Relaxed structures: AgCNS

Shear strain was applied to AgCNS between [100] and [010]. The strain is the decrease of the right angle between them, in hundredths of a radian. Only the atoms relaxed in the strained cells.

AgCNS (C2/c), relaxed in PBEsol (VASP) (doubtful: it relaxed to a cell whose proportions differ from the given one's by over 8%):
{"group": "C2/c", "cell": {"a": 9.018, "b": 7.881, "c": 7.82, "beta": 96.41}, "sites": [["Ag", "8f", 0.0926, 0.14, 0.1001], ["C", "8f", 0.1487, 0.3995, 0.6018], ["N", "8f", 0.0615, 0.3006, 0.5387], ["S", "8f", 0.2316, 0.04, 0.8103]]}

AgCNS (C2/c), +2.25% shear strain between [100] and [010], relaxed in r2SCAN (VASP):
{"group": "P-1", "cell": {"a": 5.862, "b": 5.995, "c": 8.15, "alpha": 87.04, "beta": 87.12, "gamma": 86.11}, "sites": [["Ag", "2i", 0.0449, 0.7616, 0.0994], ["Ag", "2i", 0.2383, 0.9499, 0.4013], ["C", "2i", 0.2524, 0.467, 0.6126], ["C", "2i", 0.4651, 0.2493, 0.1136], ["N", "2i", 0.2408, 0.6473, 0.5501], ["N", "2i", 0.3526, 0.7605, 0.952], ["S", "2i", 0.2089, 0.2683, 0.2036], ["S", "2i", 0.2731, 0.2142, 0.6996]]}

AgCNS (C2/c), +2.25% shear strain between [100] and [010], relaxed in PBEsol (VASP) (doubtful: it relaxed to a cell whose proportions differ from the given one's by over 8%):
{"group": "P-1", "cell": {"a": 5.924, "b": 6.058, "c": 7.818, "alpha": 85.09, "beta": 85.17, "gamma": 82.21}, "sites": [["Ag", "2i", 0.0435, 0.7685, 0.0996], ["Ag", "2i", 0.2333, 0.9484, 0.399], ["C", "2i", 0.2519, 0.4522, 0.6012], ["C", "2i", 0.4509, 0.2495, 0.102], ["N", "2i", 0.2388, 0.6373, 0.5399], ["N", "2i", 0.3619, 0.761, 0.9629], ["S", "2i", 0.1889, 0.269, 0.1917], ["S", "2i", 0.2742, 0.1938, 0.6871]]}

AgCNS (C2/c), +4.5% shear strain between [100] and [010], relaxed in r2SCAN (VASP):
{"group": "P-1", "cell": {"a": 5.795, "b": 6.062, "c": 8.15, "alpha": 86.99, "beta": 87.17, "gamma": 86.1}, "sites": [["Ag", "2i", 0.0428, 0.7614, 0.0998], ["Ag", "2i", 0.238, 0.947, 0.4016], ["C", "2i", 0.2537, 0.4681, 0.6125], ["C", "2i", 0.4643, 0.2476, 0.1145], ["N", "2i", 0.2411, 0.6472, 0.5513], ["N", "2i", 0.3525, 0.7614, 0.9527], ["S", "2i", 0.2065, 0.2657, 0.2061], ["S", "2i", 0.2755, 0.2172, 0.6982]]}

AgCNS (C2/c), +4.5% shear strain between [100] and [010], relaxed in PBEsol (VASP) (doubtful: it relaxed to a cell whose proportions differ from the given one's by over 8%):
{"group": "P-1", "cell": {"a": 5.858, "b": 6.125, "c": 7.818, "alpha": 85.05, "beta": 85.21, "gamma": 82.2}, "sites": [["Ag", "2i", 0.0396, 0.7696, 0.099], ["Ag", "2i", 0.2338, 0.944, 0.398], ["C", "2i", 0.253, 0.4532, 0.6013], ["C", "2i", 0.4505, 0.248, 0.103], ["N", "2i", 0.2387, 0.6372, 0.5417], ["N", "2i", 0.3613, 0.761, 0.9637], ["S", "2i", 0.1869, 0.2662, 0.1945], ["S", "2i", 0.2767, 0.1965, 0.6854]]}

AgCNS (C2/c), +6.75% shear strain between [100] and [010], relaxed in r2SCAN (VASP):
{"group": "P-1", "cell": {"a": 5.729, "b": 6.129, "c": 8.15, "alpha": 86.95, "beta": 87.21, "gamma": 86.09}, "sites": [["Ag", "2i", 0.0405, 0.7608, 0.1001], ["Ag", "2i", 0.2375, 0.9437, 0.4014], ["C", "2i", 0.255, 0.469, 0.6123], ["C", "2i", 0.4637, 0.2457, 0.1157], ["N", "2i", 0.2416, 0.6469, 0.5521], ["N", "2i", 0.3523, 0.7622, 0.9532], ["S", "2i", 0.2042, 0.2632, 0.2089], ["S", "2i", 0.278, 0.2203, 0.6971]]}

AgCNS (C2/c), +6.75% shear strain between [100] and [010], relaxed in PBEsol (VASP) (doubtful: it relaxed to a cell whose proportions differ from the given one's by over 8%):
{"group": "P-1", "cell": {"a": 5.791, "b": 6.191, "c": 7.818, "alpha": 85.01, "beta": 85.25, "gamma": 82.19}, "sites": [["Ag", "2i", 0.0361, 0.7707, 0.0983], ["Ag", "2i", 0.2334, 0.9393, 0.3967], ["C", "2i", 0.254, 0.4544, 0.6018], ["C", "2i", 0.4503, 0.2462, 0.1045], ["N", "2i", 0.2385, 0.6372, 0.5438], ["N", "2i", 0.3607, 0.7614, 0.964], ["S", "2i", 0.1849, 0.2632, 0.1978], ["S", "2i", 0.2792, 0.1996, 0.6843]]}
